Trigonal CoAuCu from first principles

This crystal was built from CoAgCu (P3m1; itself made from Ag by substitution) by replacing Ag by Au.

How was it computed?
PBE: plane-wave DFT (Quantum ESPRESSO), gave the structure
MACE-MPA-0: machine-learned potential, relaxed for itself
r2SCAN: meta-GGA DFT (VASP), at the PBE geometry

Computing times, on virtual CPUs of a shared server
Method | k-points | One run
PBE (Quantum ESPRESSO) | 16×16×3 | 4.6 min on 8 CPUs
r2SCAN (VASP) | 16×16×3 | not given
MACE-MPA-0 | n/a | under 1 s on 1 CPU
One run is the wall time to compute the 6-atom cell from scratch, at fixed geometry with those k-points, plus any analysis of its bands, orbitals and charges, which differs between methods.

The density of states is a broadened average over interpolated bands, and can be 20% or more from the value at the Fermi level itself. Bulk CoAuCu was computed with one antiparallel order, which can lower its symmetry. At its relaxed geometry under PBE, the parallel order ends within 15 meV per magnetic atom, so the true order is left open.

What does the calculation predict?
Method | Formation energy (eV/atom) | Volume per atom (Å³) | Bulk modulus (GPa) | Density of states within 0.4 eV of E_F (states/eV per atom)
PBE | 0.229 | 13.97 | n/a | 0.93
MACE-MPA-0 | 0.235 | 14.04 | 144 | n/a
r2SCAN | n/a | n/a | n/a | 0.59

It has no band gap in PBE, and the states at the Fermi level are mainly Co d.

What is known of its stability?
At 0 K, MACE-MPA-0 finds no imaginary vibration at the zone centre. In PBE it is unstable against its elements.

Where are the atoms?
data_CoAuCu
_symmetry_space_group_name_H-M 'P3m1'
_symmetry_Int_Tables_number 156
_cell_length_a 2.733
_cell_length_b 2.733
_cell_length_c 12.956
_cell_angle_alpha 90
_cell_angle_beta 90
_cell_angle_gamma 120
loop_
_atom_site_label
_atom_site_fract_x
_atom_site_fract_y
_atom_site_fract_z
Co1 0 0 0.0074
Cu1 0.3333 0.6667 0.1585
Au1 0.6667 0.3333 0.3339
Co2 0 0 0.5075
Cu2 0.3333 0.6667 0.6587
Au2 0.6667 0.3333 0.834